Computed properties of In2Pd3Ge (R-3m)

In2Pd3Ge was modelled from Ca2Pd3Ge (R-3m) by replacing Ca by In.

How was it computed?
The DFT code relaxed the cell in PBE, with the DFT code's soft PAW datasets, plane waves to 420 eV, Gaussian smearing of 0.1 eV. A copy was also relaxed with the machine-learned potential SevenNet-0.

Computing times, on virtual CPUs of a shared Intel Xeon (Granite Rapids) server
Method | k-points | One run
PBE | 9×9×9 | 27 s on 1 CPU
SevenNet-0 | n/a | under 1 s on 1 CPU
One run is the wall time to compute the 6-atom cell from scratch, at fixed geometry with those k-points, plus any analysis of its bands, orbitals and charges, which differs between methods.

A machine-learned potential finds that this structure, once disturbed, distorts and gains at least 77 meV per atom. The density of states is a broadened average over interpolated bands, and can be 20% or more from the value at the Fermi level itself.

Where are the atoms?
data_In2Pd3Ge
_symmetry_space_group_name_H-M 'R-3m'
_symmetry_Int_Tables_number 166
_cell_length_a 5.671
_cell_length_b 5.671
_cell_length_c 11.66
_cell_angle_alpha 90
_cell_angle_beta 90
_cell_angle_gamma 120
loop_
_atom_site_label
_atom_site_fract_x
_atom_site_fract_y
_atom_site_fract_z
In1 0 0 0.1278
Ge1 0 0 0.5
Pd1 0 0.5 0

What does the calculation predict?
Formation energy (eV/atom): PBE gives −0.371, SevenNet-0 gives −0.457
Volume per atom (Å³): PBE gives 18.04, SevenNet-0 gives 17.78
Bulk modulus (GPa): SevenNet-0 gives 122
Density of states at E_F (states/eV per atom): PBE gives 0.46

It has no band gap in PBE.

What is known of its stability?
At 0 K, SevenNet-0 finds it unstable, with imaginary vibration at the zone centre (down to 55i cm⁻¹).